Relaxed structures: ReCl2Br2

In ReCl2Br2, one Cl atom in 12 was replaced by S or Se. All runs used one cell of 30 atoms, in which the atoms and the lattice relaxed.

ReCl2Br2 (Immm), spin-polarized, relaxed in r2SCAN+D3(BJ):
{"group": "Immm", "cell": {"a": 6.687, "b": 7.992, "c": 9.319}, "sites": [["Br", "4i", 0, 0, 0.3175], ["Br", "4j", 0, 0.5, 0.2214], ["Cl", "8n", 0.2333, 0.2128, 0], ["Re", "4f", 0.2045, 0.5, 0]]}

ReCl2Br2 (Immm), spin-polarized, relaxed in rVV10:
{"group": "Immm", "cell": {"a": 6.726, "b": 7.987, "c": 9.254}, "sites": [["Br", "4i", 0, 0, 0.1874], ["Br", "4j", 0, 0.5, 0.271], ["Cl", "8n", 0.232, 0.2089, 0.5], ["Re", "4e", 0.2008, 0.5, 0.5]]}

S substituting for Cl in ReCl2Br2 (Immm), 1 in 12, spin-polarized, relaxed in r2SCAN+D3(BJ):
30
Lattice="-5.2487 0.0093 6.0347 7.0089 0 6.096 6.1212 10.0184 0.0394" pbc="T T T"
Br 1.287 3.338 1.106
Br 1.54 0 1.378
Cl 4.6 4.876 1.789
Cl 4.595 8.478 1.794
Cl 2.385 1.816 4.335
Cl 2.364 4.925 4.36
Cl 8.501 8.286 4.381
Cl 2.357 8.457 4.367
Br -0.691 3.347 4.729
Br 5.5 6.665 4.68
Br 5.431 0 4.762
Br -0.398 0.008 4.93
Br 5.735 3.338 4.975
Re 7.007 1.37 6.098
Re 0.88 1.975 6.066
Re 0.862 4.711 6.086
Re 7.031 5.315 6.071
Re 0.853 8.666 6.096
Re 6.95 8.025 6.164
Br 2.182 0.008 7.173
Br 2.131 6.692 7.223
Br 2.422 3.347 7.436
Br 8.621 6.665 7.394
Cl 5.5 1.586 7.831
Cl -0.628 1.745 7.799
Cl 5.519 5.225 7.809
S 5.562 8.151 7.76
Cl 3.263 1.544 10.403
Cl 3.3 5.12 10.36
Br 6.569 6.692 11.084

S substituting for Cl in ReCl2Br2 (Immm), 1 in 12, spin-polarized, relaxed in rVV10:
30
Lattice="-5.2455 0.0061 6.0311 6.9476 0 6.0427 6.0916 10.1053 0.0115" pbc="T T T"
Br 1.316 3.352 1.124
Br 7.68 10.099 1.421
Cl 4.553 4.922 1.781
Cl 4.551 8.558 1.783
Cl 2.374 1.841 4.286
Cl 2.36 4.954 4.302
Cl 8.455 8.36 4.31
Cl 2.355 8.531 4.308
Br 5.401 6.718 4.606
Br -0.76 3.382 4.661
Br 11.423 10.099 4.677
Br -0.458 0.02 4.887
Br 5.652 3.352 4.895
Re 6.952 1.347 6.038
Re 0.849 2.029 6.039
Re 6.967 5.352 6.021
Re 0.838 4.73 6.052
Re 6.88 8.094 6.121
Re 0.832 8.759 6.059
Br 2.171 0.02 7.174
Br 2.134 6.748 7.209
Br 2.437 3.382 7.441
Br 8.584 6.718 7.375
S 5.472 8.229 7.74
Cl 5.424 1.58 7.794
Cl -0.677 1.789 7.794
Cl 5.435 5.25 7.782
Cl 3.23 1.538 10.317
Cl 3.261 5.163 10.281
Br 6.46 6.748 10.972

Se substituting for Cl in ReCl2Br2 (Immm), 1 in 12, spin-polarized, relaxed in r2SCAN+D3(BJ):
30
Lattice="-5.2717 0.0242 6.0612 7.0127 0 6.0993 6.1224 10.0168 0.0419" pbc="T T T"
Br 1.296 3.338 1.099
Br 1.534 0.003 1.384
Cl 4.604 4.86 1.787
Cl 4.592 8.481 1.802
Cl 2.379 1.838 4.346
Cl 2.345 4.947 4.385
Cl 8.499 8.299 4.39
Cl 2.331 8.467 4.401
Br -0.703 3.356 4.747
Br 5.51 6.668 4.68
Br 5.43 0.003 4.771
Br -0.398 0.018 4.937
Br 5.745 3.338 4.968
Re 7.012 1.374 6.1
Re 0.872 1.983 6.078
Re 0.844 4.72 6.11
Re 7.038 5.314 6.07
Re 0.828 8.681 6.129
Re 6.952 8.031 6.169
Br 2.179 0.018 7.178
Br 2.102 6.704 7.258
Br 8.627 6.668 7.391
Br 2.409 3.356 7.454
Cl 5.504 1.596 7.834
Cl -0.635 1.744 7.812
Cl 5.527 5.207 7.808
Se 5.476 8.144 7.866
Cl 3.246 1.554 10.43
Cl 3.287 5.14 10.383
Br 6.546 6.704 11.123

Se substituting for Cl in ReCl2Br2 (Immm), 1 in 12, spin-polarized, relaxed in rVV10:
30
Lattice="-5.271 0.0223 6.0604 6.952 0 6.0465 6.0934 10.1048 0.014" pbc="T T T"
Br 1.327 3.354 1.114
Br 7.674 10.103 1.431
Cl 4.558 4.904 1.78
Cl 4.546 8.566 1.793
Cl 2.368 1.866 4.298
Cl 2.339 4.98 4.33
Cl 8.455 8.377 4.319
Cl 2.325 8.543 4.347
Br 5.413 6.722 4.607
Br -0.774 3.392 4.681
Br 11.422 10.103 4.692
Br -0.458 0.03 4.894
Br 5.664 3.354 4.886
Re 6.957 1.352 6.041
Re 6.977 5.35 6.018
Re 0.841 2.037 6.052
Re 0.819 4.739 6.078
Re 6.884 8.101 6.124
Re 0.802 8.779 6.097
Br 2.168 0.03 7.179
Br 2.1 6.763 7.249
Br 8.591 6.722 7.371
Br 2.423 3.392 7.462
Cl 5.43 1.594 7.797
Cl -0.686 1.788 7.808
Cl 5.445 5.226 7.779
Se 5.383 8.224 7.851
Cl 3.211 1.547 10.347
Cl 3.248 5.185 10.305
Br 6.434 6.763 11.018
